WTi3Si4 (Pmm2)

The starting structure is that of TiSi (Pmm2), with 1/4 of the Ti replaced by W in one ordered arrangement.

Method
Structure relaxed by PBEsol in the program ABINIT. Relaxed separately: the machine-learned potential PET-OMAD-S.

Computing times, on virtual CPUs of a shared server
Method | k-points | One run
PBEsol (ABINIT) | 12×4×7 | 3.2 min on 16 CPUs
PET-OMAD-S | n/a | under 1 s on 1 CPU
One run is the wall time to compute the 8-atom cell from scratch, at fixed geometry with those k-points, plus any analysis of its bands, orbitals and charges, which differs between methods.

The density of states is a broadened average over interpolated bands, and can be 20% or more from the value at the Fermi level itself.

Properties
Property | PBEsol | PET-OMAD-S
Formation energy (eV/atom) | −0.465 | −0.475
Volume per atom (Å³) | 14.53 | 14.46
Bulk modulus (GPa) | n/a | 158
Density of states at E_F (states/eV per atom) | 0.49 | n/a

It has no band gap in PBEsol, and the states at the Fermi level are mainly Ti d.

Stability
At 0 K, PET-OMAD-S finds no imaginary vibration in a supercell of 64 atoms.

Structure
Orthorhombic, Pmm2 (No. 25), with a = 2.972 Å, b = 8.123 Å, c = 4.813 Å
Si 2g (0, 0.245, 0.627), 2h (1/2, 0.250, 0.127)
Ti 1b (0, 1/2, 0.973), 1d (1/2, 1/2, 0.476), 1a (0, 0, 0.976)
W 1c (1/2, 0, 0.472)